Trigonal Cu3AsSe3S from first principles

This crystal was modelled from Cu3TaS4 (P-43m) by replacing 75% of the S by Se in an ordered pattern, then replacing Ta by As.

We optimised the atoms and lattice with plane-wave PBEsol in VASP, keeping the symmetry. For comparison we relaxed it with the machine-learned potential PET-OMat-S and revPBE (GPAW).

Computing times, on virtual CPUs of a shared server
Method | k-points | One run
PBEsol (VASP) | 7×7×7 | not given
revPBE (GPAW) | 7×7×7 | 2.2 min on 2 CPUs
PET-OMat-S | n/a | under 1 s on 1 CPU
One run is the wall time to compute the 8-atom cell from scratch, at fixed geometry with those k-points, plus any analysis of its bands, orbitals and charges, which differs between methods.

The density of states is a broadened average over interpolated bands, and can be 20% or more from the value at the Fermi level itself. The formation energy's elemental references include the S8 molecule.

{"space_group": "R3m (No. 160, hexagonal axes)", "abc_angstrom": [7.631, 7.631, 9.01], "angles": [90, 90, 120], "sites": [["Se", "9b", 0.0635, 0.5318, 0.2482], ["S", "3a", 0, 0, 0.2299], ["Cu", "9b", 0.3406, 0.1703, 0.1841], ["As", "3a", 0, 0, 0.9733]]}

Formation energy (eV/atom): PBEsol gives −0.020, PET-OMat-S gives −0.027, revPBE gives 0.022
Volume per atom (Å³): PBEsol gives 18.93, PET-OMat-S gives 20.45, revPBE gives 22.17
Bulk modulus (GPa): PET-OMat-S gives 30
Density of states at E_F (states/eV per atom): PBEsol gives 0.61, revPBE gives 0.63

It has no band gap in PBEsol, and the states at the Fermi level are mainly Se p and Cu d.

At 0 K, PET-OMat-S finds no imaginary vibration in a supercell of 64 atoms.